Computed properties of TiPt5Au3 (Imm2)

This crystal was built from TiPt8 (I4/mmm) by replacing 37.5% of the Pt by Au in an ordered pattern.

Method
r2SCAN: meta-GGA DFT (our DFT code), gave the structure
HSE06: hybrid DFT (our DFT code), relaxed for itself
PBEsol: plane-wave DFT (our DFT code), relaxed for itself
SevenNet-0: machine-learned potential, relaxed for itself

Computing times, on virtual CPUs of a shared AMD EPYC server
Method | k-points | One run
r2SCAN (our DFT code) | 9×9×9 | 3.6 min on 2 CPUs
r2SCAN (VASP) | 9×9×9 | not given
PBEsol (our DFT code) | 9×9×9 | 3.6 min on 1 CPU
r2SCAN+SOC (our DFT code) | 9×9×9 | 3.7 min on 4 CPUs
HISS (our DFT code) | 9×9×9 | 4.7 min on 16 CPUs
HSE06 (our DFT code) | 9×9×9 | 3.6 min on 16 CPUs
SevenNet-0 | n/a | under 1 s on 1 CPU
One run is the wall time to compute the 9-atom cell from scratch, at fixed geometry with those k-points, plus any analysis of its bands, orbitals and charges, which differs between methods.

HSE06 tends to make a metal's bands too wide and its moments too large, so a GGA is often nearer to measurement. The density of states is a broadened average over interpolated bands, and can be 20% or more from the value at the Fermi level itself.

Structure
The crystal is orthorhombic (Imm2). Its primitive cell in fractional coordinates:
a, b, c = 6.337, 6.337, 6.337 Å; α, β, γ = 95.69°, 95.42°, 143.74°
Ti 0 0.9906 0.9906
Pt 0.3407 0.3434 0.6842
Pt 0.6593 0.3434 0.0027
Pt 0 0.3284 0.3284
Pt 0.327 0.9982 0.3252
Pt 0.673 0.9982 0.6712
Au 0.6645 0.6667 0.3312
Au 0.3355 0.6667 0.0022
Au 0 0.6644 0.6644

Properties
Property | Method and value
Formation energy (eV/atom) | r2SCAN gives −0.335, HSE06 gives −0.368, PBEsol gives −0.323, SevenNet-0 gives −0.312
Volume per atom (Å³) | r2SCAN gives 15.90, HSE06 gives 15.81, PBEsol gives 15.56, SevenNet-0 gives 16.27
Bulk modulus (GPa) | SevenNet-0 gives 207
Density of states within 0.4 eV of E_F (states/eV per atom) | r2SCAN gives 0.55, HSE06 gives 0.40, PBEsol gives 0.58

It has no band gap in r2SCAN, and the states at the Fermi level are mainly Pt d. It has none in HISS or HSE06 either.

Stability
At 0 K, SevenNet-0 finds no imaginary vibration in a supercell of 72 atoms. Its r2SCAN energy of mixing from TiPt8 and TiAu8 in the I4/mmm structure is +11 meV/atom.